Relaxed structures: Ba2VO3H

Hydrostatic pressure was applied to Ba2VO3H. The atoms and the lattice relaxed at each pressure.

Ba2VO3H (Immm), spin-polarized, relaxed in r2SCAN+rVV10:
{"group": "Immm", "cell": {"a": 3.863, "b": 4.002, "c": 13.339}, "sites": [["Ba", "4i", 0, 0, 0.3537], ["H", "2b", 0, 0.5, 0.5], ["O", "2d", 0, 0.5, 0], ["O", "4i", 0, 0, 0.1492], ["V", "2a", 0, 0, 0]]}

Ba2VO3H (Immm), at 3 GPa, spin-polarized, relaxed in HSE06:
{"group": "Immm", "cell": {"a": 3.833, "b": 3.981, "c": 13.24}, "sites": [["Ba", "4i", 0, 0, 0.3535], ["H", "2b", 0, 0.5, 0.5], ["O", "2d", 0, 0.5, 0], ["O", "4i", 0, 0, 0.1497], ["V", "2a", 0, 0, 0]]}

Ba2VO3H (started in Immm), at 3 GPa, spin-polarized, relaxed in PBEsol (doubtful: it relaxed to a cell whose proportions differ from the given one's by over 8%):
{"group": "C2/m", "cell": {"a": 5.464, "b": 13.14, "c": 3.796, "beta": 133.99}, "sites": [["Ba", "4g", 0, 0.3537, 0], ["H", "2c", 0, 0, 0.5], ["O", "2d", 0, 0.5, 0.5], ["O", "4g", 0, 0.1493, 0], ["V", "2a", 0, 0, 0]]}

Ba2VO3H (Immm), at 3 GPa, spin-polarized, relaxed in r2SCAN:
{"group": "Immm", "cell": {"a": 3.838, "b": 3.986, "c": 13.276}, "sites": [["Ba", "4i", 0, 0, 0.3534], ["H", "2b", 0, 0.5, 0.5], ["O", "2d", 0, 0.5, 0], ["O", "4i", 0, 0, 0.1495], ["V", "2a", 0, 0, 0]]}

Ba2VO3H (Immm), at 3 GPa, spin-polarized, relaxed in r2SCAN+rVV10:
{"group": "Immm", "cell": {"a": 3.819, "b": 3.974, "c": 13.224}, "sites": [["Ba", "4i", 0, 0, 0.3532], ["H", "2b", 0, 0.5, 0.5], ["O", "2d", 0, 0.5, 0], ["O", "4i", 0, 0, 0.1499], ["V", "2a", 0, 0, 0]]}

Ba2VO3H (Immm), at 6 GPa, spin-polarized, relaxed in HSE06:
{"group": "Immm", "cell": {"a": 3.792, "b": 3.956, "c": 13.134}, "sites": [["Ba", "4i", 0, 0, 0.3531], ["H", "2b", 0, 0.5, 0.5], ["O", "2d", 0, 0.5, 0], ["O", "4i", 0, 0, 0.1503], ["V", "2a", 0, 0, 0]]}

Ba2VO3H (started in Immm), at 6 GPa, spin-polarized, relaxed in PBEsol (doubtful: it relaxed to a cell whose proportions differ from the given one's by over 8%):
{"group": "C2/m", "cell": {"a": 5.42, "b": 13.038, "c": 3.757, "beta": 133.88}, "sites": [["Ba", "4g", 0, 0.3532, 0], ["H", "2c", 0, 0, 0.5], ["O", "2d", 0, 0.5, 0.5], ["O", "4g", 0, 0.1499, 0], ["V", "2a", 0, 0, 0]]}

Ba2VO3H (Immm), at 6 GPa, spin-polarized, relaxed in r2SCAN:
{"group": "Immm", "cell": {"a": 3.797, "b": 3.961, "c": 13.172}, "sites": [["Ba", "4i", 0, 0, 0.3529], ["H", "2b", 0, 0.5, 0.5], ["O", "2d", 0, 0.5, 0], ["O", "4i", 0, 0, 0.1501], ["V", "2a", 0, 0, 0]]}

Ba2VO3H (Immm), at 6 GPa, spin-polarized, relaxed in r2SCAN+rVV10:
{"group": "Immm", "cell": {"a": 3.779, "b": 3.95, "c": 13.126}, "sites": [["Ba", "4i", 0, 0, 0.3527], ["H", "2b", 0, 0.5, 0.5], ["O", "2d", 0, 0.5, 0], ["O", "4i", 0, 0, 0.1504], ["V", "2a", 0, 0, 0]]}

Ba2VO3H (Immm), at 12 GPa, spin-polarized, relaxed in HSE06:
{"group": "Immm", "cell": {"a": 3.721, "b": 3.913, "c": 12.962}, "sites": [["Ba", "4i", 0, 0, 0.3524], ["H", "2b", 0, 0.5, 0.5], ["O", "2d", 0, 0.5, 0], ["O", "4i", 0, 0, 0.1512], ["V", "2a", 0, 0, 0]]}

Ba2VO3H (started in Immm), at 12 GPa, spin-polarized, relaxed in PBEsol (doubtful: it relaxed to a cell whose proportions differ from the given one's by over 8%):
{"group": "C2/m", "cell": {"a": 5.343, "b": 12.872, "c": 3.689, "beta": 133.65}, "sites": [["Ba", "4g", 0, 0.3524, 0], ["H", "2c", 0, 0, 0.5], ["O", "2d", 0, 0.5, 0.5], ["O", "4g", 0, 0.1507, 0], ["V", "2a", 0, 0, 0]]}

Ba2VO3H (Immm), at 12 GPa, spin-polarized, relaxed in r2SCAN:
{"group": "Immm", "cell": {"a": 3.726, "b": 3.918, "c": 13.0}, "sites": [["Ba", "4i", 0, 0, 0.3523], ["H", "2b", 0, 0.5, 0.5], ["O", "2d", 0, 0.5, 0], ["O", "4i", 0, 0, 0.1509], ["V", "2a", 0, 0, 0]]}

Ba2VO3H (Immm), at 12 GPa, spin-polarized, relaxed in r2SCAN+rVV10:
{"group": "Immm", "cell": {"a": 3.71, "b": 3.908, "c": 12.963}, "sites": [["Ba", "4i", 0, 0, 0.3521], ["H", "2b", 0, 0.5, 0.5], ["O", "2d", 0, 0.5, 0], ["O", "4i", 0, 0, 0.1511], ["V", "2a", 0, 0, 0]]}
